Relaxed structures: Mg2VO4

In Mg2VO4, one Mg atom in 8 was replaced by Cu or Ag. All runs used one cell of 28 atoms, in which the atoms and the lattice relaxed.

Mg2VO4 (Fd-3m), spin-polarized, relaxed in PBEsol:
{"group": "Fd-3m", "origin": 2, "cell": {"a": 8.327}, "sites": [["Mg", "16c", 0, 0, 0], ["O", "32e", 0.0005, 0.0005, 0.2495], ["V", "8b", 0.125, 0.125, 0.625]]}

Cu substituting for Mg in Mg2VO4 (Fd-3m), 1 in 8, spin-polarized, relaxed in PBEsol:
{"group": "P2/m", "cell": {"a": 5.848, "b": 5.927, "c": 8.324, "beta": 91.14}, "sites": [["Cu", "1d", 0.5, 0, 0], ["Mg", "1a", 0, 0, 0], ["Mg", "1f", 0, 0.5, 0.5], ["Mg", "1h", 0.5, 0.5, 0.5], ["Mg", "4o", 0.2582, 0.248, 0.7531], ["O", "2m", 0.008, 0, 0.7528], ["O", "2m", 0.4908, 0, 0.2565], ["O", "2n", 0.0042, 0.5, 0.749], ["O", "2n", 0.4994, 0.5, 0.2506], ["O", "4o", 0.2461, 0.2577, 0.0034], ["O", "4o", 0.2487, 0.2515, 0.5014], ["V", "2m", 0.2453, 0, 0.3788], ["V", "2n", 0.2419, 0.5, 0.1263]]}

Ag substituting for Mg in Mg2VO4 (Fd-3m), 1 in 8, spin-polarized, relaxed in PBEsol:
{"group": "P2/m", "cell": {"a": 5.908, "b": 6.003, "c": 8.369, "beta": 91.58}, "sites": [["Ag", "1d", 0.5, 0, 0], ["Mg", "1a", 0, 0, 0], ["Mg", "1f", 0, 0.5, 0.5], ["Mg", "1h", 0.5, 0.5, 0.5], ["Mg", "4o", 0.2558, 0.249, 0.7505], ["O", "2m", 0.0075, 0, 0.7517], ["O", "2m", 0.4949, 0, 0.2777], ["O", "2n", 0.0055, 0.5, 0.746], ["O", "2n", 0.4988, 0.5, 0.2489], ["O", "4o", 0.2298, 0.2698, 0.0033], ["O", "4o", 0.2459, 0.2553, 0.5013], ["V", "2m", 0.2426, 0, 0.3854], ["V", "2n", 0.2365, 0.5, 0.1306]]}
